CsTaN2O8 (C2/m)

This crystal was built from CsTaP2O8 (C2/m) by replacing P by As, then replacing As by N.

r2SCAN: meta-GGA DFT (VASP), gave the structure
HSE06: hybrid DFT (VASP), relaxed for itself
PBEsol: plane-wave DFT (VASP), relaxed for itself

Computing times, on virtual CPUs of a shared Intel Xeon server
Method | k-points | One run
r2SCAN (VASP) | 6×6×3 | 4.5 min on 2 CPUs
PBEsol (VASP) | 6×6×3 | 2.6 min on 1 CPU
TASK (VASP) | 6×6×3 | 4.8 min on 1 CPU
HSE06 (VASP) | 3×3×2 | 4.6 min on 8 CPUs
One run is the wall time to compute the 12-atom cell from scratch, at fixed geometry with those k-points, plus any analysis of its bands, orbitals and charges, which differs between methods. Semilocal runs correct the energies, forces and stresses of HSE06 (VASP) for a coarse k-mesh, and a single run's time leaves them out.

A machine-learned potential finds that this structure, once disturbed, distorts and gains at least 229 meV per atom. Optical values are for the mean permittivity over polarisations, from direct transitions, broadened by 0.1 eV or more, and lack excitons, local fields and phonons. They have a k-mesh of their own (8×8×4), which can leave them a few per cent off. For HSE06 they come from its own bands, often on a coarser mesh. The onset of absorption is not the band gap. In tests on known crystals, it was typically 23% too low in PBEsol and 8% too low in r2SCAN, but 9% too high with the hybrid HSE06. In tests on transparent crystals, the index at 589 nm was typically 11% too high in PBEsol and 6% too high in r2SCAN, and 3 or 4% off with the hybrid HSE06. The HSE06 k-mesh is coarse, which can put its gap about 0.1 eV off.

The crystal is monoclinic (C2/m). Its primitive cell in POSCAR format:
CsTaN2O8
1.0
0.3869 -3.9284 -2.5148
0.3869 -3.9284 2.5148
-8.5855 0.1637 0
O N Cs Ta
8 2 1 1
Direct
0.2458 0.2458 0.5579
0.7542 0.7542 0.4421
0.3228 0.3228 0.8186
0.6772 0.6772 0.1814
0.7439 0.293 0.335
0.2561 0.707 0.665
0.707 0.2561 0.665
0.293 0.7439 0.335
0.3752 0.3752 0.6869
0.6248 0.6248 0.3131
0 0 0
0 0 0.5

Ta has 6 O at 1.95 to 2.00 Å; N has 4 O at 1.25 to 1.44 Å.

Property | r2SCAN | HSE06 | PBEsol
Band gap (eV) | 2.10 | 3.62 | 1.80
Formation energy (eV/atom) | −1.005 | −0.914 | −1.055
Volume per atom (Å³) | 14.11 | 14.29 | 14.04
Onset of strong absorption (10 per μm), in eV | 3.75 | 4.92 | 3.44
Reflectance at 589 nm (%) | 11.7 | 8.3 | 14.1
Refractive index at 589 nm | 2.04 | 1.81 | 2.20

In r2SCAN the gap is direct; the valence edge is mainly O p; the conduction edge is mainly Ta d.

At 0 K, PBEsol finds it unstable, with imaginary vibration at the zone centre (down to 157i cm⁻¹).